Crystal record: Ca5Fe4NO13 (Pm)

The starting structure is that of Sr5Mn4CO13 (Pm), with Mn replaced by Fe, Sr replaced by Ca, and C replaced by N.

Method
VASP relaxed the atoms and the lattice in PBE+U, with PBE PAW potentials (N, O, Ca_pv, Fe_pv), a 520 eV cutoff, Gaussian smearing of 0.05 eV, U = 5.3 eV on Fe d and 3×7×3 k-points along the computed cell's own vectors. r2SCAN was run once at that geometry, with no U, from the same starting spins. The spins are collinear and spin–orbit coupling is left out, so no moment has an orbital part. An atom's moment is the part within a sphere round it, so the atoms' moments needn't add up to the cell's. In a test, such moments on V to Ni lay typically 0.2 to 0.4 μB from measured ordered moments. In a test, a search of spin orders like the one below ended with antiparallel spins for three in four known antiferromagnets, and with parallel ones for seven in eight ferromagnets.

Computing times, on virtual CPUs of a shared Intel Xeon server
Method | k-points | Work | Runs | Total CPU time
PBE+U (VASP) | 3×7×3 | 1 cell of 23 atoms, relaxed | 22 | 19 h
r2SCAN (VASP) | 3×7×3 | 1 cell of 23 atoms, fixed geometry | 1 | 3.2 h
A total includes any relaxation, mostly from another method's geometry, and further runs for band edges, spin states, other properties or references, whose cells and meshes can differ.

A machine-learned potential finds that the relaxed structure, once disturbed, distorts and gains about 7 meV per atom or more. The PBE+U formation energy is against the pure elements, each relaxed by the same method but with no U on Fe. It includes the fitted corrections of Wang et al. (2021) that the Materials Project uses: −0.687 eV for each O and −2.256 eV for each Fe. In a test on known compounds, such values lay typically 0.05 eV per atom from measured enthalpies, and over 0.18 in one case of ten. It doesn't show whether the crystal is stable against other compounds.

Structure
The crystal is monoclinic (Pm). Its 23-atom cell in POSCAR format:
Ca5Fe4NO13
1.0
8.8594 0 0.0952
0 3.5377 0
0.0784 0 9.1496
N O Ca Fe
1 13 5 4
Direct
0.5177 0.5 0.5301
0.0965 0.5 0.7671
0.9008 0.5 0.1986
0.1924 0.5 0.0552
0.8057 0.5 0.9104
0.3417 0 0.7934
0.6499 0 0.1782
0.2041 0 0.3216
0.8108 0 0.6605
0.4978 0.5 0.9909
0.9904 0.5 0.4938
0.6172 0.5 0.4285
0.3795 0.5 0.4983
0.5569 0.5 0.6621
0.9993 0 0.0048
0.17 0 0.5812
0.834 0 0.3885
0.3846 0 0.1378
0.6115 0 0.8375
0.2928 0.5 0.8668
0.7044 0.5 0.1044
0.1174 0.5 0.286
0.8946 0.5 0.6947

Spin moments in μB, in the same order of atoms:
PBE+U: 0.00 −0.02 0.10 0.12 0.06 0.20 0.21 −0.07 −0.20 0.14 −0.13 0.00 0.00 0.00 0.00 0.00 0.00 0.00 −0.01 4.22 4.22 −3.67 −4.22
r2SCAN: −0.07 −0.03 0.07 0.12 0.08 0.28 0.28 −0.19 −0.26 0.17 −0.18 −0.01 −0.01 −0.01 0.00 0.01 0.00 0.00 −0.01 4.00 4.00 −3.65 −3.98

Results
Net spin moment of the 23-atom cell: PBE+U gives 1.00 μB, r2SCAN gives 0.62 μB
Formation energy: PBE+U gives −2.246 eV/atom
Volume: PBE+U gives 12.47 Å³ per atom

In PBE+U the state given has antiparallel spins that don't cancel, and a gap at the computed k-points. Its spins started with sizes of 5 μB on Fe. The crystal was first relaxed from a start with parallel spins, and two other patterns of signs were then tried at that geometry. The lower lay 76 meV per atom of Fe below the first state, so it was relaxed in its turn and is the one given. The first had parallel spins, with a net moment of 19.00 μB for this cell. An order that wasn't tried may lie lower. The relaxation kept the symmetry of the atoms and their starting spins. Any distortions of under 0.02 Å were then averaged out.